Relaxed structures from a DFT study of interstitial Al in Pb2ZrTiO6 (R3m)

They can include metastable forms and reference structures, such as a clean host or a free molecule. Learned potentials proposed many of the starting structures, and made any amorphous part.

A periodic cell (AlO36Pb12Ti6Zr6, charge +2, net moment 1 μB), relaxed in HSE06:
61
Lattice="5.7339 -6.621 -4.7477 -2.867 8.2762 -4.7477 5.7339 6.621 4.7477" pbc="T T T"
O 4.286 2.423 -7.673
Al 1.383 4.132 -6.44
Ti 2.939 1.616 -6.297
O 2.633 3.412 -5.356
O 1.355 5.646 -5.398
O 7.135 5.675 -5.365
O 4.284 0.706 -5.29
O 4.347 5.796 -5.31
O 5.691 -1.749 -5.17
Pb 3.091 -1.508 -4.854
Pb 5.767 3.485 -4.849
Pb 2.933 8.196 -4.794
Zr 5.778 0.106 -3.893
Zr 2.847 4.952 -3.918
Zr 8.586 5.051 -3.892
Pb 6.331 -2.968 -2.862
O 4.189 -0.835 -2.884
O 4.271 3.997 -2.915
O 6.999 4.136 -2.905
O 2.725 6.698 -2.911
O 8.42 6.755 -2.921
O 4.2 8.984 -2.913
O 7.216 -0.906 -2.833
O 5.656 1.771 -2.848
O 1.283 4.085 -2.806
O 1.513 9.043 -2.829
O 7.162 9.257 -2.732
Pb 8.767 1.747 -2.497
Pb 3.102 1.783 -2.541
Pb 0.181 6.722 -2.482
Pb 5.866 6.706 -2.404
Ti 2.832 -1.57 -1.531
Ti 8.693 -1.61 -1.494
Ti 5.773 3.334 -1.538
Ti 2.901 8.308 -1.511
Ti 0.076 3.336 -1.445
O 10.003 2.448 -0.582
O 4.272 2.494 -0.619
O 7.115 2.518 -0.553
O 5.575 4.942 -0.578
O 1.433 7.428 -0.586
O 4.257 12.453 -0.557
O 2.896 -0.055 -0.532
O 8.645 -0.043 -0.526
O 1.356 2.436 -0.494
O 7.119 7.347 -0.498
O 4.243 7.426 -0.525
O 2.915 9.887 -0.523
Pb 3.104 5.068 -0.173
Pb 0.128 0.139 -0.03
Pb 5.461 9.77 0.208
Zr 8.515 1.647 0.718
Zr 2.972 1.627 0.834
Zr 5.827 6.562 0.862
O 2.807 3.403 1.828
O 7.227 5.572 1.895
O 4.224 5.685 1.88
O 5.583 8.319 1.898
O 4.266 10.659 1.92
O 8.7 3.236 2.027
Pb 5.83 3.373 2.317

A periodic cell (AlO36Pb12Ti6Zr6, charge +3), relaxed in DD-RSH-CAM:
61
Lattice="5.7339 -6.621 -4.7477 -2.867 8.2762 -4.7477 5.7339 6.621 4.7477" pbc="T T T"
O 4.221 2.401 -7.617
Al 1.375 4.093 -6.471
Ti 2.942 1.584 -6.272
O 2.644 3.33 -5.415
O 1.36 5.585 -5.42
O 4.241 0.838 -5.261
O 7.153 5.72 -5.339
O 4.353 5.788 -5.329
O 5.67 -1.724 -5.214
Pb 3.102 -1.585 -4.802
Pb 5.8 3.487 -4.812
Pb 2.903 8.191 -4.779
Zr 5.782 0.106 -3.878
Zr 2.844 4.927 -3.922
Zr 8.584 5.082 -3.864
O 7.225 -0.915 -2.858
O 4.204 -0.84 -2.882
O 4.278 3.989 -2.922
O 7.017 4.149 -2.891
O 2.716 6.661 -2.933
O 4.168 8.979 -2.924
Pb 6.339 -2.945 -2.838
O 5.679 1.769 -2.832
O 1.291 4.067 -2.811
O 8.468 6.79 -2.85
O 1.491 9.011 -2.83
O 7.144 9.238 -2.76
Pb 3.104 1.784 -2.498
Pb 8.764 1.77 -2.497
Pb 0.237 6.682 -2.476
Pb 5.808 6.701 -2.402
Ti 2.827 -1.586 -1.515
Ti 8.698 -1.614 -1.484
Ti 0.067 3.339 -1.451
Ti 5.769 3.331 -1.53
Ti 2.887 8.324 -1.505
O 8.632 -0.035 -0.554
O 4.271 2.494 -0.587
O 7.123 2.529 -0.562
O 9.998 2.451 -0.601
O 5.602 4.963 -0.598
O 1.433 7.427 -0.584
O 4.266 7.436 -0.562
O 7.184 7.37 -0.559
O 4.261 12.447 -0.557
O 2.892 -0.077 -0.513
O 1.329 2.434 -0.474
O 2.909 9.89 -0.532
Pb 3.127 5.066 -0.152
Pb 0.091 0.204 -0.035
Pb 5.44 9.788 0.193
Zr 8.49 1.626 0.715
Zr 2.95 1.617 0.856
Zr 5.837 6.564 0.867
O 2.805 3.387 1.851
O 7.249 5.588 1.896
O 4.254 5.68 1.867
O 5.613 8.32 1.869
O 4.272 10.654 1.889
O 8.711 3.228 2.003
Pb 5.819 3.398 2.337

A periodic cell (AlO36Pb12Ti6Zr6, charge +2, net moment 1 μB), relaxed in DD-RSH-CAM:
61
Lattice="5.7339 -6.621 -4.7477 -2.867 8.2762 -4.7477 5.7339 6.621 4.7477" pbc="T T T"
O 4.335 2.399 -7.666
O 2.965 0.118 -7.525
O 1.603 2.522 -7.537
Ti 2.811 1.642 -6.208
Ti 5.805 6.66 -5.827
O 5.867 -1.723 -5.351
O 3.01 3.32 -5.351
O 4.353 0.846 -5.302
O 1.452 5.768 -5.334
O 4.326 5.784 -5.281
O 7.133 5.792 -5.047
Pb 5.752 3.277 -4.724
Zr 2.884 4.933 -4.031
Zr 5.724 -0.02 -3.893
Zr 8.642 4.998 -3.785
O 1.414 3.882 -2.977
O 3.096 6.79 -2.988
O 4.257 -0.912 -2.878
O 5.833 1.716 -2.897
O 4.464 4.15 -2.889
O 1.534 9.041 -2.88
O 7.322 -0.888 -2.841
O 7.203 3.999 -2.788
O 4.207 9.224 -2.779
Pb 5.827 -3.354 -2.49
Pb 2.724 1.628 -2.481
Pb -0.207 6.935 -2.532
Pb 8.405 1.855 -2.449
Pb 5.586 6.564 -2.399
Ti 2.935 -1.645 -1.478
Ti -0.088 3.236 -1.495
Ti 5.715 3.336 -1.462
Ti 2.901 8.403 -1.508
Pb 2.383 5.257 -1.229
O 1.504 7.388 -0.655
O 2.894 -0.029 -0.554
O 1.401 2.391 -0.59
O 4.329 2.489 -0.588
O 4.302 7.452 -0.58
O 7.144 2.474 -0.53
O 10.038 2.496 -0.495
O 5.769 4.964 -0.545
O 7.226 7.509 -0.457
O 2.872 9.931 -0.51
O 4.333 12.432 -0.527
O 8.551 -0.029 -0.298
Pb 0.131 0.092 -0.005
Pb 5.797 0.084 -0.018
Pb 8.526 5.01 0.016
Pb 5.697 9.902 0.014
Zr 2.964 1.699 0.799
Zr 8.664 1.69 0.947
Zr 5.686 6.62 0.89
Al 2.951 4.924 1.17
O 2.858 3.389 1.942
O 8.503 3.461 1.899
O 7.249 5.801 1.885
O 5.699 8.311 1.916
O 4.404 10.639 1.912
O 4.236 5.668 2.051
Pb 6.006 3.309 2.345

A periodic cell (AlO36Pb12Ti6Zr6, charge +1), relaxed in DD-RSH-CAM:
61
Lattice="5.7339 -6.621 -4.7477 -2.867 8.2762 -4.7477 5.7339 6.621 4.7477" pbc="T T T"
O 4.198 2.381 -7.617
Ti 2.911 1.751 -6.267
Pb 3.318 -1.373 -5.449
O 1.354 5.736 -5.381
O 5.654 -1.647 -5.331
O 4.211 0.783 -5.269
O 2.819 3.299 -5.307
O 4.267 5.833 -5.309
Pb 5.929 3.335 -4.971
O 7.022 6.303 -5.022
Pb 0.126 3.438 -4.875
Zr 8.636 4.969 -3.998
Zr 5.786 0.041 -3.881
Zr 2.959 4.945 -3.89
O 7.157 -0.993 -2.877
O 7.037 4.033 -2.926
O 1.284 4.148 -2.904
O 2.705 6.674 -2.896
O 7.215 8.941 -2.89
O 4.227 -0.862 -2.836
O 4.273 8.909 -2.816
O 1.479 9.109 -2.838
O 5.701 1.708 -2.747
O 4.344 4.104 -2.742
O 8.522 6.581 -2.734
Pb 8.834 1.889 -2.608
Pb 6.035 6.727 -2.607
Pb 5.883 -3.056 -2.465
Pb 3.085 1.586 -2.485
Pb 0.334 6.661 -2.523
Pb 2.27 11.256 -2.149
Ti 2.91 -1.66 -1.571
Ti 5.7 3.292 -1.637
Ti 8.593 -1.406 -1.458
Ti 0.084 3.297 -1.526
Ti 3.083 8.159 -1.45
O 2.78 -0.021 -0.639
O 8.324 0.16 -0.592
O 4.256 2.43 -0.619
O 1.407 2.512 -0.572
O 10.078 2.451 -0.555
O 4.281 7.108 -0.596
O 1.434 7.453 -0.554
O 7.124 7.521 -0.557
O 4.303 12.465 -0.461
O 7.081 2.65 -0.339
O 5.819 4.808 -0.347
O 3.235 9.542 -0.273
Pb 5.819 0.103 0.024
Pb 3.022 4.948 0.01
Zr 2.815 1.623 0.793
Zr 8.704 1.662 0.817
Zr 5.77 6.711 0.817
Al 6.904 3.997 0.887
O 8.378 3.406 1.817
O 7.136 5.576 1.793
O 2.9 3.341 1.897
O 4.126 5.854 1.943
O 5.634 8.415 1.86
O 4.224 10.718 2.023
Pb 5.841 6.512 4.63

A periodic cell (AlO36Pb12Ti6Zr6, charge +2, net moment 1 μB), relaxed in DD-RSH-CAM:
61
Lattice="5.7339 -6.621 -4.7477 -2.867 8.2762 -4.7477 5.7339 6.621 4.7477" pbc="T T T"
O 4.301 2.421 -7.676
Al 1.369 4.133 -6.446
Ti 2.925 1.628 -6.293
O 2.617 3.424 -5.367
O 1.341 5.637 -5.41
O 7.14 5.69 -5.362
O 4.294 0.685 -5.289
O 4.348 5.797 -5.331
O 5.69 -1.751 -5.187
Pb 3.109 -1.48 -4.849
Pb 5.765 3.505 -4.823
Pb 2.936 8.187 -4.773
Zr 5.778 0.11 -3.887
Zr 2.825 4.944 -3.913
Zr 8.582 5.05 -3.888
O 4.191 -0.84 -2.882
O 4.271 4.003 -2.928
O 6.995 4.135 -2.904
O 2.732 6.691 -2.923
O 8.441 6.745 -2.92
O 1.519 9.029 -2.851
O 4.194 8.983 -2.92
Pb 6.348 -2.952 -2.829
O 7.224 -0.918 -2.85
O 5.655 1.776 -2.849
O 1.275 4.062 -2.811
O 7.154 9.269 -2.735
Pb 3.104 1.796 -2.521
Pb 8.785 1.758 -2.487
Pb 0.17 6.737 -2.455
Pb 5.862 6.7 -2.378
Ti 2.831 -1.574 -1.535
Ti 8.702 -1.601 -1.488
Ti 5.778 3.325 -1.531
Ti 2.894 8.305 -1.518
Ti 0.069 3.333 -1.433
O 10 2.446 -0.593
O 4.273 2.496 -0.626
O 7.117 2.516 -0.561
O 5.574 4.942 -0.586
O 1.431 7.431 -0.591
O 2.915 9.886 -0.555
O 4.25 12.454 -0.564
O 2.884 -0.058 -0.548
O 8.643 -0.037 -0.535
O 1.352 2.442 -0.497
O 7.104 7.328 -0.493
O 4.237 7.424 -0.543
Pb 3.114 5.082 -0.162
Pb 0.155 0.144 -0.013
Pb 5.469 9.771 0.223
Zr 8.514 1.645 0.714
Zr 2.974 1.629 0.831
Zr 5.831 6.552 0.876
O 2.805 3.402 1.829
O 7.234 5.582 1.904
O 4.214 5.685 1.875
O 5.581 8.315 1.886
O 4.265 10.646 1.901
O 8.695 3.226 2.028
Pb 5.836 3.365 2.343
